Relaxed structures: LuYOsAg

Films of LuYOsAg with (110) faces were cut to different thicknesses. Each has the bulk's composition, and bare surfaces. The in-plane lattice was held at the bulk's, and all atoms relaxed.

The (110) surface of LuYOsAg (F-43m), 4.8 Å film, relaxed in PBEsol (GPAW):
8
Lattice="6.8318 0 0 0 4.8308 0 0 0 15.4137" pbc="T T F"
Y 5.04 0 6.339
Lu 1.785 0 6.509
Ag 0.1 2.415 6.543
Os 3.322 2.415 7
Os 6.738 0 8.414
Ag 3.516 0 8.871
Lu 5.201 2.415 8.905
Y 1.624 2.415 9.075

The (110) surface of LuYOsAg (F-43m), 7.2 Å film, relaxed in PBEsol (GPAW):
12
Lattice="6.8318 0 0 0 4.8308 0 0 0 17.8273" pbc="T T F"
Y 5.051 0 6.423
Lu 1.761 0 6.545
Ag 0.018 2.415 6.538
Os 3.394 2.415 6.717
Ag 3.479 0 8.914
Os 6.812 0 8.914
Y 1.73 2.415 8.914
Lu 5.107 2.415 8.914
Os 3.394 2.415 11.11
Lu 1.761 0 11.283
Ag 0.018 2.415 11.29
Y 5.051 0 11.404

The (110) surface of LuYOsAg (F-43m), 9.7 Å film, relaxed in PBEsol (GPAW):
16
Lattice="6.8318 0 0 0 4.8308 0 0 0 20.241" pbc="T T F"
Y 5.05 0 6.402
Lu 1.755 0 6.509
Ag 0.038 2.415 6.559
Os 3.383 2.415 6.783
Os 6.819 0 8.774
Ag 3.437 0 8.875
Lu 5.126 2.415 8.901
Y 1.719 2.415 8.958
Lu 1.71 0 11.34
Y 5.135 0 11.283
Ag 0.021 2.415 11.366
Os 3.403 2.415 11.467
Os 6.799 0 13.458
Ag 3.454 0 13.682
Lu 5.171 2.415 13.732
Y 1.634 2.415 13.839
